Relaxed structures: HfSn2S5Se

A uniaxial stress strained HfSn2S5Se along [001]. Positive strain is tensile. Indices refer to the conventional cell of the ordered crystal (Cm). The atoms and the rest of the lattice relaxed, so that the only stress is the imposed one.

HfSn2S5Se (Cm), relaxed in r2SCAN+D3(BJ) (our DFT code):
{"group": "Cm", "cell": {"a": 13.627, "b": 3.67, "c": 8.805, "beta": 105.58}, "sites": [["Hf", "2a", 0.0063, 0, 0.9941], ["S", "2a", 0.0318, 0, 0.2979], ["S", "2a", 0.1373, 0.5, 0.028], ["S", "2a", 0.1958, 0.5, 0.6356], ["S", "2a", 0.3021, 0, 0.3652], ["S", "2a", 0.4684, 0.5, 0.6939], ["Se", "2a", 0.3601, 0, 0.9809], ["Sn", "2a", 0.1663, 0.5, 0.3353], ["Sn", "2a", 0.332, 0, 0.669]]}

HfSn2S5Se (Cm), relaxed in rVV10 (our DFT code):
{"group": "Cm", "cell": {"a": 13.562, "b": 3.738, "c": 8.839, "beta": 103.87}, "sites": [["Hf", "2a", 0.01, 0, 0.989], ["S", "2a", 0.0281, 0, 0.295], ["S", "2a", 0.14, 0.5, 0.023], ["S", "2a", 0.1912, 0.5, 0.6401], ["S", "2a", 0.3038, 0, 0.3646], ["S", "2a", 0.4704, 0.5, 0.6907], ["Se", "2a", 0.361, 0, 0.9869], ["Sn", "2a", 0.165, 0.5, 0.3378], ["Sn", "2a", 0.3305, 0, 0.6728]]}

HfSn2S5Se (Cm), relaxed in optB88-vdW (CP2K):
{"group": "Cm", "cell": {"a": 13.525, "b": 3.735, "c": 8.828, "beta": 103.88}, "sites": [["Hf", "2a", 0.0099, 0, 0.9894], ["S", "2a", 0.0269, 0, 0.2933], ["S", "2a", 0.1387, 0.5, 0.021], ["S", "2a", 0.191, 0.5, 0.6404], ["S", "2a", 0.304, 0, 0.3642], ["S", "2a", 0.4718, 0.5, 0.6925], ["Se", "2a", 0.362, 0, 0.9876], ["Sn", "2a", 0.1646, 0.5, 0.3374], ["Sn", "2a", 0.3312, 0, 0.6742]]}

HfSn2S5Se (Cm), -1.5% uniaxial strain along [001], relaxed in r2SCAN+D3(BJ) (our DFT code):
{"group": "Cm", "cell": {"a": 13.692, "b": 3.672, "c": 8.673, "beta": 104.93}, "sites": [["Hf", "2a", 0.0064, 0, 0.9936], ["S", "2a", 0.033, 0, 0.3013], ["S", "2a", 0.1363, 0.5, 0.0241], ["S", "2a", 0.1968, 0.5, 0.6392], ["S", "2a", 0.301, 0, 0.362], ["S", "2a", 0.467, 0.5, 0.69], ["Se", "2a", 0.3615, 0, 0.9849], ["Sn", "2a", 0.1663, 0.5, 0.3354], ["Sn", "2a", 0.3318, 0, 0.6693]]}

HfSn2S5Se (Cm), -1.5% uniaxial strain along [001], relaxed in rVV10 (our DFT code):
{"group": "Cm", "cell": {"a": 13.636, "b": 3.742, "c": 8.706, "beta": 103.27}, "sites": [["Hf", "2a", 0.01, 0, 0.9883], ["S", "2a", 0.0292, 0, 0.2982], ["S", "2a", 0.1391, 0.5, 0.0196], ["S", "2a", 0.192, 0.5, 0.6434], ["S", "2a", 0.3029, 0, 0.3618], ["S", "2a", 0.4691, 0.5, 0.6872], ["Se", "2a", 0.3623, 0, 0.9908], ["Sn", "2a", 0.165, 0.5, 0.3376], ["Sn", "2a", 0.3303, 0, 0.673]]}

HfSn2S5Se (Cm), -1.5% uniaxial strain along [001], relaxed in optB88-vdW (CP2K):
{"group": "Cm", "cell": {"a": 13.583, "b": 3.738, "c": 8.695, "beta": 103.25}, "sites": [["Hf", "2a", 0.0096, 0, 0.9891], ["S", "2a", 0.0279, 0, 0.2969], ["S", "2a", 0.1377, 0.5, 0.0179], ["S", "2a", 0.192, 0.5, 0.6435], ["S", "2a", 0.3032, 0, 0.3612], ["S", "2a", 0.4709, 0.5, 0.6891], ["Se", "2a", 0.3629, 0, 0.9912], ["Sn", "2a", 0.1646, 0.5, 0.337], ["Sn", "2a", 0.3312, 0, 0.6741]]}

HfSn2S5Se (Cm), -3% uniaxial strain along [001], relaxed in r2SCAN+D3(BJ) (our DFT code):
{"group": "Cm", "cell": {"a": 13.775, "b": 3.675, "c": 8.54, "beta": 104.38}, "sites": [["Hf", "2a", 0.0065, 0, 0.9931], ["S", "2a", 0.0341, 0, 0.3047], ["S", "2a", 0.1352, 0.5, 0.0206], ["S", "2a", 0.1978, 0.5, 0.6429], ["S", "2a", 0.2997, 0, 0.3588], ["S", "2a", 0.4657, 0.5, 0.6863], ["Se", "2a", 0.363, 0, 0.9888], ["Sn", "2a", 0.1662, 0.5, 0.3355], ["Sn", "2a", 0.3318, 0, 0.6694]]}

HfSn2S5Se (Cm), -3% uniaxial strain along [001], relaxed in rVV10 (our DFT code):
{"group": "Cm", "cell": {"a": 13.723, "b": 3.747, "c": 8.573, "beta": 102.79}, "sites": [["Hf", "2a", 0.0101, 0, 0.9877], ["S", "2a", 0.0306, 0, 0.3014], ["S", "2a", 0.1381, 0.5, 0.0163], ["S", "2a", 0.1928, 0.5, 0.6465], ["S", "2a", 0.302, 0, 0.3592], ["S", "2a", 0.4676, 0.5, 0.6837], ["Se", "2a", 0.3638, 0, 0.9946], ["Sn", "2a", 0.1651, 0.5, 0.3373], ["Sn", "2a", 0.3299, 0, 0.6733]]}

HfSn2S5Se (Cm), -3% uniaxial strain along [001], relaxed in optB88-vdW (CP2K):
{"group": "Cm", "cell": {"a": 13.67, "b": 3.744, "c": 8.562, "beta": 102.76}, "sites": [["Hf", "2a", 0.0098, 0, 0.9874], ["S", "2a", 0.0291, 0, 0.2996], ["S", "2a", 0.137, 0.5, 0.015], ["S", "2a", 0.1927, 0.5, 0.6469], ["S", "2a", 0.3023, 0, 0.3593], ["S", "2a", 0.4695, 0.5, 0.6853], ["Se", "2a", 0.3645, 0, 0.995], ["Sn", "2a", 0.1645, 0.5, 0.3369], ["Sn", "2a", 0.3306, 0, 0.6746]]}

HfSn2S5Se (Cm), -4.5% uniaxial strain along [001], relaxed in r2SCAN+D3(BJ) (our DFT code):
{"group": "Cm", "cell": {"a": 13.891, "b": 3.68, "c": 8.408, "beta": 103.99}, "sites": [["Hf", "2a", 0.0068, 0, 0.9922], ["S", "2a", 0.0357, 0, 0.3079], ["S", "2a", 0.1341, 0.5, 0.0169], ["S", "2a", 0.1989, 0.5, 0.6465], ["S", "2a", 0.2983, 0, 0.356], ["S", "2a", 0.4637, 0.5, 0.6822], ["Se", "2a", 0.365, 0, 0.993], ["Sn", "2a", 0.1661, 0.5, 0.3354], ["Sn", "2a", 0.3313, 0, 0.6699]]}

HfSn2S5Se (Cm), -4.5% uniaxial strain along [001], relaxed in rVV10 (our DFT code):
{"group": "Cm", "cell": {"a": 13.835, "b": 3.754, "c": 8.441, "beta": 102.42}, "sites": [["Hf", "2a", 0.0102, 0, 0.9869], ["S", "2a", 0.032, 0, 0.3044], ["S", "2a", 0.1372, 0.5, 0.0133], ["S", "2a", 0.1938, 0.5, 0.6496], ["S", "2a", 0.3009, 0, 0.3567], ["S", "2a", 0.466, 0.5, 0.6803], ["Se", "2a", 0.3654, 0, 0.9983], ["Sn", "2a", 0.165, 0.5, 0.337], ["Sn", "2a", 0.3295, 0, 0.6736]]}

HfSn2S5Se (Cm), -4.5% uniaxial strain along [001], relaxed in optB88-vdW (CP2K):
{"group": "Cm", "cell": {"a": 13.765, "b": 3.75, "c": 8.43, "beta": 102.36}, "sites": [["Hf", "2a", 0.0097, 0, 0.9874], ["S", "2a", 0.0305, 0, 0.303], ["S", "2a", 0.136, 0.5, 0.0119], ["S", "2a", 0.1936, 0.5, 0.6497], ["S", "2a", 0.3014, 0, 0.3565], ["S", "2a", 0.468, 0.5, 0.6821], ["Se", "2a", 0.3658, 0, 0.9985], ["Sn", "2a", 0.1646, 0.5, 0.3364], ["Sn", "2a", 0.3304, 0, 0.6746]]}

HfSn2S5Se (Cm), -4.5% uniaxial strain along [001], other dimensions held, relaxed in r2SCAN+D3(BJ) (our DFT code):
{"group": "Cm", "cell": {"a": 13.583, "b": 3.67, "c": 8.409, "beta": 104.96}, "sites": [["Hf", "2a", 0.0065, 0, 0.9932], ["S", "2a", 0.0325, 0, 0.3066], ["S", "2a", 0.1369, 0.5, 0.0184], ["S", "2a", 0.1963, 0.5, 0.6442], ["S", "2a", 0.3013, 0, 0.3576], ["S", "2a", 0.4672, 0.5, 0.6841], ["Se", "2a", 0.3618, 0, 0.9915], ["Sn", "2a", 0.166, 0.5, 0.3345], ["Sn", "2a", 0.3317, 0, 0.6698]]}

HfSn2S5Se (Cm), -4.5% uniaxial strain along [001], other dimensions held, relaxed in rVV10 (our DFT code):
{"group": "Cm", "cell": {"a": 13.528, "b": 3.738, "c": 8.441, "beta": 103.27}, "sites": [["Hf", "2a", 0.0099, 0, 0.988], ["S", "2a", 0.0289, 0, 0.3034], ["S", "2a", 0.1401, 0.5, 0.0149], ["S", "2a", 0.1911, 0.5, 0.6476], ["S", "2a", 0.3037, 0, 0.3581], ["S", "2a", 0.4691, 0.5, 0.6815], ["Se", "2a", 0.3626, 0, 0.9971], ["Sn", "2a", 0.1648, 0.5, 0.336], ["Sn", "2a", 0.3298, 0, 0.6734]]}

HfSn2S5Se (Cm), -4.5% uniaxial strain along [001], other dimensions held, relaxed in optB88-vdW (CP2K):
{"group": "Cm", "cell": {"a": 13.496, "b": 3.734, "c": 8.43, "beta": 103.29}, "sites": [["Hf", "2a", 0.0095, 0, 0.9889], ["S", "2a", 0.0277, 0, 0.3021], ["S", "2a", 0.1387, 0.5, 0.0133], ["S", "2a", 0.1913, 0.5, 0.6476], ["S", "2a", 0.3038, 0, 0.3577], ["S", "2a", 0.4707, 0.5, 0.6834], ["Se", "2a", 0.3633, 0, 0.9973], ["Sn", "2a", 0.1644, 0.5, 0.3353], ["Sn", "2a", 0.3306, 0, 0.6743]]}
